Monoclinic Ga2AlAs3 from first principles

This crystal was modelled from In2AlAs3 (Pm; itself made from InAs by substitution) by replacing In by Ga.

VASP relaxed the cell in r2SCAN, with PBE PAW potentials (Al, Ga_d, As), a 450 eV cutoff, Gaussian smearing of 0.02 eV. That geometry also served for the hybrid HSE06@PBE (GPAW). A copy was also relaxed with PBEsol (GPAW).

Computing times, on virtual CPUs of a shared server
Method | k-points | One run
r2SCAN (VASP) | 3×6×2 | not given
r2SCAN (GPAW) | 3×6×2 | 3.7 min on 2 CPUs
PBEsol (GPAW) | 3×6×2 | 81 s on 2 CPUs
r2SCAN+D3(BJ) (VASP) | 3×6×2 | not given
HSE06@PBE (GPAW) | 2×3×1 | 28 s on 2 CPUs
One run is the wall time to compute the 12-atom cell from scratch, at fixed geometry with those k-points, plus any analysis of its bands, orbitals and charges, which differs between methods.

Band gap (eV): r2SCAN gives 1.33, HSE06@PBE gives 1.66, PBEsol gives 0.78
Formation energy (eV/atom): r2SCAN gives −0.512, PBEsol gives −0.345
Volume per atom (Å³): r2SCAN gives 22.79, PBEsol gives 23.00
Harmonic-mean electron mass (m_e): r2SCAN gives 0.084, PBEsol gives 0.052

In r2SCAN the gap is direct; the valence edge is mainly As p; the conduction edge is mainly Ga s and As s.

The measured band gap is 1.853 eV at 293 K (Papatryfonos et al., 2021; on samples of about this composition whose sites are disordered), while HSE06@PBE gives 1.66 eV.

At 0 K, the machine-learned potential PET-OMat-S finds no imaginary vibration in a supercell of 24 atoms.

data_Ga2AlAs3
_symmetry_space_group_name_H-M 'Pm'
_symmetry_Int_Tables_number 6
_cell_length_a 6.942
_cell_length_b 4.013
_cell_length_c 9.817
_cell_angle_alpha 90
_cell_angle_beta 90.07
_cell_angle_gamma 90
loop_
_atom_site_label
_atom_site_fract_x
_atom_site_fract_y
_atom_site_fract_z
Al1 0.834 0.5 0.9167
Al2 0.5003 0.5 0.2501
As1 0.9998 0 0.9999
As2 0.5009 0.5 0.0001
As3 0.3329 0 0.6666
As4 0.1673 0.5 0.3333
As5 0.8331 0.5 0.667
As6 0.666 0 0.333
Ga1 0.3334 0 0.9166
Ga2 0.1659 0.5 0.5832
Ga3 0.9999 0 0.2504
Ga4 0.6665 0 0.583